Relaxed structures: Nb3S4

One point defect at a time was put into Nb3S4: Nb vacancy; S vacancy (6-fold site); He interstitial. The perfect cell has 28 atoms. Its lattice was held, and the atoms relaxed.

A neutral Nb vacancy in Nb3S4 (P63/m), 28-atom cell, relaxed in r2SCAN:
27
Lattice="0 0 6.7946 9.6281 0 0 4.8141 8.3382 0" pbc="T T T"
S 6.436 0.441 0.849
S 1.906 2.472 0.849
Nb 6.708 3.113 0.849
Nb 3.579 4.264 0.849
S 5.924 5.456 0.849
S 9.635 5.571 0.849
S 4.792 2.747 2.546
S 8.469 2.888 2.549
Nb 7.701 5.253 2.531
S 8.003 7.872 2.514
Nb 10.848 4.061 2.558
S 12.53 5.894 2.56
Nb 10.338 7.344 2.602
S 6.551 0.508 4.247
Nb 4.121 0.913 4.247
S 1.94 2.426 4.247
Nb 6.712 3.168 4.247
Nb 3.605 4.269 4.247
S 5.953 5.521 4.247
S 9.637 5.521 4.247
S 4.792 2.747 5.947
S 8.469 2.888 5.944
Nb 10.848 4.061 5.936
S 12.53 5.894 5.933
Nb 10.338 7.344 5.892
Nb 7.701 5.253 5.962
S 8.003 7.872 5.979

A neutral Nb vacancy in Nb3S4 (P63/m), 28-atom cell, relaxed in PBEsol:
27
Lattice="0 0 6.6889 9.5334 0 0 4.7667 8.2561 0" pbc="T T T"
S 6.36 0.478 0.836
S 1.913 2.421 0.836
Nb 6.627 3.065 0.836
Nb 3.574 4.212 0.836
S 5.85 5.396 0.836
S 9.549 5.517 0.836
S 4.738 2.69 2.485
S 8.399 2.874 2.513
Nb 10.722 4.025 2.52
Nb 7.653 5.24 2.485
S 12.396 5.843 2.518
Nb 10.24 7.259 2.543
S 7.907 7.798 2.465
S 6.493 0.499 4.181
Nb 4.078 0.951 4.181
S 1.935 2.39 4.181
Nb 6.618 3.098 4.181
Nb 3.599 4.213 4.181
S 5.883 5.444 4.181
S 9.528 5.481 4.181
S 8.399 2.874 5.848
Nb 10.722 4.025 5.841
S 12.396 5.843 5.843
Nb 10.24 7.259 5.818
S 4.738 2.69 5.876
Nb 7.653 5.24 5.876
S 7.907 7.798 5.896

A neutral S vacancy (6-fold site) in Nb3S4 (P63/m), 28-atom cell, relaxed in r2SCAN:
{"group": "P-6", "cell": {"a": 9.628, "c": 6.795}, "sites": [["Nb", "3j", 0.4853, 0.3708, 0], ["Nb", "3k", 0.4801, 0.3755, 0.5], ["Nb", "6l", 0.1134, 0.4858, 0.2455], ["S", "1c", "1/3", "2/3", 0], ["S", "2i", "2/3", "1/3", 0.2544], ["S", "3j", 0.347, 0.0572, 0], ["S", "3k", 0.3458, 0.0531, 0.5], ["S", "6l", 0.0611, 0.7124, 0.2478]]}

A neutral S vacancy (6-fold site) in Nb3S4 (P63/m), 28-atom cell, relaxed in PBEsol:
{"group": "P-6", "cell": {"a": 9.533, "c": 6.689}, "sites": [["Nb", "3j", 0.4864, 0.3672, 0], ["Nb", "3k", 0.4818, 0.3715, 0.5], ["Nb", "6l", 0.1168, 0.4869, 0.2466], ["S", "1c", "1/3", "2/3", 0], ["S", "2i", "2/3", "1/3", 0.2543], ["S", "3j", 0.3478, 0.057, 0], ["S", "3k", 0.3464, 0.054, 0.5], ["S", "6l", 0.0614, 0.7125, 0.2484]]}

A neutral He interstitial in Nb3S4 (P63/m), 28-atom cell, relaxed in r2SCAN:
{"group": "P-3", "cell": {"a": 9.628, "c": 6.795}, "sites": [["He", "1a", 0, 0, 0], ["Nb", "6g", 0.1123, 0.4853, 0.3752], ["Nb", "6g", 0.1123, 0.4851, 0.8748], ["S", "2d", "1/3", "2/3", 0.125], ["S", "2d", "1/3", "2/3", 0.625], ["S", "6g", 0.0574, 0.7116, 0.375], ["S", "6g", 0.0574, 0.7112, 0.8749]]}

A neutral He interstitial in Nb3S4 (P63/m), 28-atom cell, relaxed in PBEsol:
{"group": "P-3", "cell": {"a": 9.533, "c": 6.689}, "sites": [["He", "1a", 0, 0, 0], ["Nb", "6g", 0.1158, 0.4863, 0.3752], ["Nb", "6g", 0.1158, 0.4861, 0.8749], ["S", "2d", "1/3", "2/3", 0.125], ["S", "2d", "1/3", "2/3", 0.625], ["S", "6g", 0.0581, 0.7118, 0.8749], ["S", "6g", 0.0581, 0.7122, 0.375]]}
